Relaxed structures: Cd3HgZn2S6

In Cd3HgZn2S6, every S atom was replaced by Se or Te. Each began in the structure of Cd3HgZn2S6, and the atoms and the lattice relaxed within its symmetry.

Cd3HgZn2S6 (P3m1), relaxed in r2SCAN (our DFT code):
{"group": "P3m1", "cell": {"a": 4.031, "c": 19.999}, "sites": [["Cd", "1a", 0, 0, 0.0012], ["Cd", "1b", "1/3", "2/3", 0.1757], ["Cd", "1b", "1/3", "2/3", 0.8268], ["Hg", "1a", 0, 0, 0.5028], ["S", "1a", 0, 0, 0.1275], ["S", "1a", 0, 0, 0.6298], ["S", "1b", "1/3", "2/3", 0.3025], ["S", "1b", "1/3", "2/3", 0.9531], ["S", "1c", "2/3", "1/3", 0.4521], ["S", "1c", "2/3", "1/3", 0.7793], ["Zn", "1c", "2/3", "1/3", 0.3362], ["Zn", "1c", "2/3", "1/3", 0.663]]}

Cd3HgZn2S6 (P3m1), relaxed in PBEsol (our DFT code):
{"group": "P3m1", "cell": {"a": 4.001, "c": 19.812}, "sites": [["Cd", "1a", 0, 0, 0.0012], ["Cd", "1b", "1/3", "2/3", 0.1755], ["Cd", "1b", "1/3", "2/3", 0.827], ["Hg", "1a", 0, 0, 0.5025], ["S", "1a", 0, 0, 0.1276], ["S", "1a", 0, 0, 0.6298], ["S", "1b", "1/3", "2/3", 0.3024], ["S", "1b", "1/3", "2/3", 0.9533], ["S", "1c", "2/3", "1/3", 0.4523], ["S", "1c", "2/3", "1/3", 0.7797], ["Zn", "1c", "2/3", "1/3", 0.3358], ["Zn", "1c", "2/3", "1/3", 0.6629]]}

Cd3HgZn2S6 (P3m1), relaxed in LDA (GPAW):
{"group": "P3m1", "cell": {"a": 3.949, "c": 19.594}, "sites": [["Cd", "1a", 0, 0, 0.0013], ["Cd", "1b", "1/3", "2/3", 0.1755], ["Cd", "1b", "1/3", "2/3", 0.8273], ["Hg", "1a", 0, 0, 0.503], ["S", "1a", 0, 0, 0.1274], ["S", "1a", 0, 0, 0.6304], ["S", "1b", "1/3", "2/3", 0.3021], ["S", "1b", "1/3", "2/3", 0.9533], ["S", "1c", "2/3", "1/3", 0.4515], ["S", "1c", "2/3", "1/3", 0.7798], ["Zn", "1c", "2/3", "1/3", 0.3352], ["Zn", "1c", "2/3", "1/3", 0.6633]]}

Cd3HgZn2S6 (P3m1), relaxed in r2SCAN+D3(BJ) (our DFT code):
{"group": "P3m1", "cell": {"a": 4.008, "c": 19.919}, "sites": [["Cd", "1a", 0, 0, 0.0014], ["Cd", "1b", "1/3", "2/3", 0.176], ["Cd", "1b", "1/3", "2/3", 0.8269], ["Hg", "1a", 0, 0, 0.503], ["S", "1a", 0, 0, 0.1275], ["S", "1a", 0, 0, 0.6298], ["S", "1b", "1/3", "2/3", 0.3026], ["S", "1b", "1/3", "2/3", 0.953], ["S", "1c", "2/3", "1/3", 0.452], ["S", "1c", "2/3", "1/3", 0.7791], ["Zn", "1c", "2/3", "1/3", 0.336], ["Zn", "1c", "2/3", "1/3", 0.6628]]}

Cd3HgZn2S6 (P3m1), relaxed in optB88-vdW (CP2K):
{"group": "P3m1", "cell": {"a": 4.082, "c": 20.256}, "sites": [["Cd", "1a", 0, 0, 0.0009], ["Cd", "1b", "1/3", "2/3", 0.1751], ["Cd", "1b", "1/3", "2/3", 0.8269], ["Hg", "1a", 0, 0, 0.5031], ["S", "1a", 0, 0, 0.127], ["S", "1a", 0, 0, 0.6307], ["S", "1b", "1/3", "2/3", 0.3019], ["S", "1b", "1/3", "2/3", 0.953], ["S", "1c", "2/3", "1/3", 0.4517], ["S", "1c", "2/3", "1/3", 0.78], ["Zn", "1c", "2/3", "1/3", 0.3358], ["Zn", "1c", "2/3", "1/3", 0.664]]}

Cd3HgZn2Se6 (P3m1), relaxed in r2SCAN (our DFT code):
{"group": "P3m1", "cell": {"a": 4.22, "c": 20.88}, "sites": [["Cd", "1a", 0, 0, 0.0011], ["Cd", "1b", "1/3", "2/3", 0.175], ["Cd", "1b", "1/3", "2/3", 0.8273], ["Hg", "1a", 0, 0, 0.5023], ["Se", "1a", 0, 0, 0.1275], ["Se", "1a", 0, 0, 0.6296], ["Se", "1b", "1/3", "2/3", 0.3019], ["Se", "1b", "1/3", "2/3", 0.9536], ["Se", "1c", "2/3", "1/3", 0.4527], ["Se", "1c", "2/3", "1/3", 0.7803], ["Zn", "1c", "2/3", "1/3", 0.3357], ["Zn", "1c", "2/3", "1/3", 0.663]]}

Cd3HgZn2Se6 (P3m1), relaxed in PBEsol (our DFT code):
{"group": "P3m1", "cell": {"a": 4.191, "c": 20.701}, "sites": [["Cd", "1a", 0, 0, 0.0011], ["Cd", "1b", "1/3", "2/3", 0.1748], ["Cd", "1b", "1/3", "2/3", 0.8275], ["Hg", "1a", 0, 0, 0.5021], ["Se", "1a", 0, 0, 0.1276], ["Se", "1a", 0, 0, 0.6295], ["Se", "1b", "1/3", "2/3", 0.3018], ["Se", "1b", "1/3", "2/3", 0.9539], ["Se", "1c", "2/3", "1/3", 0.4529], ["Se", "1c", "2/3", "1/3", 0.7807], ["Zn", "1c", "2/3", "1/3", 0.3353], ["Zn", "1c", "2/3", "1/3", 0.6629]]}

Cd3HgZn2Se6 (P3m1), relaxed in r2SCAN+D3(BJ) (our DFT code):
{"group": "P3m1", "cell": {"a": 4.194, "c": 20.785}, "sites": [["Cd", "1a", 0, 0, 0.0012], ["Cd", "1b", "1/3", "2/3", 0.1753], ["Cd", "1b", "1/3", "2/3", 0.8273], ["Hg", "1a", 0, 0, 0.5025], ["Se", "1a", 0, 0, 0.1275], ["Se", "1a", 0, 0, 0.6296], ["Se", "1b", "1/3", "2/3", 0.302], ["Se", "1b", "1/3", "2/3", 0.9535], ["Se", "1c", "2/3", "1/3", 0.4526], ["Se", "1c", "2/3", "1/3", 0.7801], ["Zn", "1c", "2/3", "1/3", 0.3356], ["Zn", "1c", "2/3", "1/3", 0.6628]]}

Cd3HgZn2Se6 (P3m1), relaxed in optB88-vdW (CP2K):
{"group": "P3m1", "cell": {"a": 4.281, "c": 21.214}, "sites": [["Cd", "1a", 0, 0, 0.0006], ["Cd", "1b", "1/3", "2/3", 0.1744], ["Cd", "1b", "1/3", "2/3", 0.8275], ["Hg", "1a", 0, 0, 0.5026], ["Se", "1a", 0, 0, 0.1268], ["Se", "1a", 0, 0, 0.6303], ["Se", "1b", "1/3", "2/3", 0.3011], ["Se", "1b", "1/3", "2/3", 0.9534], ["Se", "1c", "2/3", "1/3", 0.4523], ["Se", "1c", "2/3", "1/3", 0.7812], ["Zn", "1c", "2/3", "1/3", 0.3356], ["Zn", "1c", "2/3", "1/3", 0.6642]]}

Cd3HgZn2Te6 (P3m1), relaxed in r2SCAN (our DFT code):
{"group": "P3m1", "cell": {"a": 4.526, "c": 22.323}, "sites": [["Cd", "1a", 0, 0, 0.0009], ["Cd", "1b", "1/3", "2/3", 0.1742], ["Cd", "1b", "1/3", "2/3", 0.8279], ["Hg", "1a", 0, 0, 0.5014], ["Te", "1a", 0, 0, 0.1275], ["Te", "1a", 0, 0, 0.6283], ["Te", "1b", "1/3", "2/3", 0.301], ["Te", "1b", "1/3", "2/3", 0.9543], ["Te", "1c", "2/3", "1/3", 0.4542], ["Te", "1c", "2/3", "1/3", 0.7816], ["Zn", "1c", "2/3", "1/3", 0.3358], ["Zn", "1c", "2/3", "1/3", 0.6629]]}

Cd3HgZn2Te6 (P3m1), relaxed in PBEsol (our DFT code):
{"group": "P3m1", "cell": {"a": 4.484, "c": 22.091}, "sites": [["Cd", "1a", 0, 0, 0.0009], ["Cd", "1b", "1/3", "2/3", 0.1741], ["Cd", "1b", "1/3", "2/3", 0.828], ["Hg", "1a", 0, 0, 0.5013], ["Te", "1a", 0, 0, 0.1276], ["Te", "1a", 0, 0, 0.6284], ["Te", "1b", "1/3", "2/3", 0.3009], ["Te", "1b", "1/3", "2/3", 0.9545], ["Te", "1c", "2/3", "1/3", 0.4542], ["Te", "1c", "2/3", "1/3", 0.7818], ["Zn", "1c", "2/3", "1/3", 0.3354], ["Zn", "1c", "2/3", "1/3", 0.6628]]}

Cd3HgZn2Te6 (P3m1), relaxed in LDA (GPAW):
{"group": "P3m1", "cell": {"a": 4.417, "c": 21.767}, "sites": [["Cd", "1a", 0, 0, 0.0009], ["Cd", "1b", "1/3", "2/3", 0.1738], ["Cd", "1b", "1/3", "2/3", 0.8283], ["Hg", "1a", 0, 0, 0.5015], ["Te", "1a", 0, 0, 0.1274], ["Te", "1a", 0, 0, 0.6288], ["Te", "1b", "1/3", "2/3", 0.3005], ["Te", "1b", "1/3", "2/3", 0.9546], ["Te", "1c", "2/3", "1/3", 0.4537], ["Te", "1c", "2/3", "1/3", 0.7822], ["Zn", "1c", "2/3", "1/3", 0.3349], ["Zn", "1c", "2/3", "1/3", 0.6632]]}

Cd3HgZn2Te6 (P3m1), relaxed in r2SCAN+D3(BJ) (our DFT code):
{"group": "P3m1", "cell": {"a": 4.496, "c": 22.201}, "sites": [["Cd", "1a", 0, 0, 0.001], ["Cd", "1b", "1/3", "2/3", 0.1745], ["Cd", "1b", "1/3", "2/3", 0.8279], ["Hg", "1a", 0, 0, 0.5016], ["Te", "1a", 0, 0, 0.1275], ["Te", "1a", 0, 0, 0.6283], ["Te", "1b", "1/3", "2/3", 0.3011], ["Te", "1b", "1/3", "2/3", 0.9542], ["Te", "1c", "2/3", "1/3", 0.4541], ["Te", "1c", "2/3", "1/3", 0.7814], ["Zn", "1c", "2/3", "1/3", 0.3357], ["Zn", "1c", "2/3", "1/3", 0.6627]]}

Cd3HgZn2Se6 (P3m1), held on the lattice of Cd3HgZn2S6, relaxed in r2SCAN (our DFT code):
{"group": "P3m1", "cell": {"a": 4.031, "c": 20.0}, "sites": [["Cd", "1a", 0, 0, 0.002], ["Cd", "1b", "1/3", "2/3", 0.1769], ["Cd", "1b", "1/3", "2/3", 0.8273], ["Hg", "1a", 0, 0, 0.5037], ["Se", "1a", 0, 0, 0.1278], ["Se", "1a", 0, 0, 0.6305], ["Se", "1b", "1/3", "2/3", 0.3034], ["Se", "1b", "1/3", "2/3", 0.953], ["Se", "1c", "2/3", "1/3", 0.4516], ["Se", "1c", "2/3", "1/3", 0.7787], ["Zn", "1c", "2/3", "1/3", 0.3341], ["Zn", "1c", "2/3", "1/3", 0.6609]]}

Cd3HgZn2Se6 (P3m1), held on the lattice of Cd3HgZn2S6, relaxed in PBEsol (our DFT code):
{"group": "P3m1", "cell": {"a": 4.001, "c": 19.812}, "sites": [["Cd", "1a", 0, 0, 0.002], ["Cd", "1b", "1/3", "2/3", 0.177], ["Cd", "1b", "1/3", "2/3", 0.8274], ["Hg", "1a", 0, 0, 0.5036], ["Se", "1a", 0, 0, 0.128], ["Se", "1a", 0, 0, 0.6307], ["Se", "1b", "1/3", "2/3", 0.3036], ["Se", "1b", "1/3", "2/3", 0.9532], ["Se", "1c", "2/3", "1/3", 0.4516], ["Se", "1c", "2/3", "1/3", 0.7788], ["Zn", "1c", "2/3", "1/3", 0.3336], ["Zn", "1c", "2/3", "1/3", 0.6606]]}

Cd3HgZn2Se6 (P3m1), held on the lattice of Cd3HgZn2S6, relaxed in r2SCAN+D3(BJ) (our DFT code):
{"group": "P3m1", "cell": {"a": 4.008, "c": 19.919}, "sites": [["Cd", "1a", 0, 0, 0.0022], ["Cd", "1b", "1/3", "2/3", 0.1773], ["Cd", "1b", "1/3", "2/3", 0.8273], ["Hg", "1a", 0, 0, 0.504], ["Se", "1a", 0, 0, 0.1278], ["Se", "1a", 0, 0, 0.6306], ["Se", "1b", "1/3", "2/3", 0.3036], ["Se", "1b", "1/3", "2/3", 0.9529], ["Se", "1c", "2/3", "1/3", 0.4513], ["Se", "1c", "2/3", "1/3", 0.7784], ["Zn", "1c", "2/3", "1/3", 0.3339], ["Zn", "1c", "2/3", "1/3", 0.6607]]}

Cd3HgZn2Se6 (P3m1), held on the lattice of Cd3HgZn2S6, relaxed in optB88-vdW (CP2K):
{"group": "P3m1", "cell": {"a": 4.082, "c": 20.251}, "sites": [["Cd", "1a", 0, 0, 0.0019], ["Cd", "1b", "1/3", "2/3", 0.1758], ["Cd", "1b", "1/3", "2/3", 0.8283], ["Hg", "1a", 0, 0, 0.5038], ["Se", "1a", 0, 0, 0.1274], ["Se", "1a", 0, 0, 0.6316], ["Se", "1b", "1/3", "2/3", 0.302], ["Se", "1b", "1/3", "2/3", 0.9537], ["Se", "1c", "2/3", "1/3", 0.4496], ["Se", "1c", "2/3", "1/3", 0.7809], ["Zn", "1c", "2/3", "1/3", 0.3312], ["Zn", "1c", "2/3", "1/3", 0.6638]]}
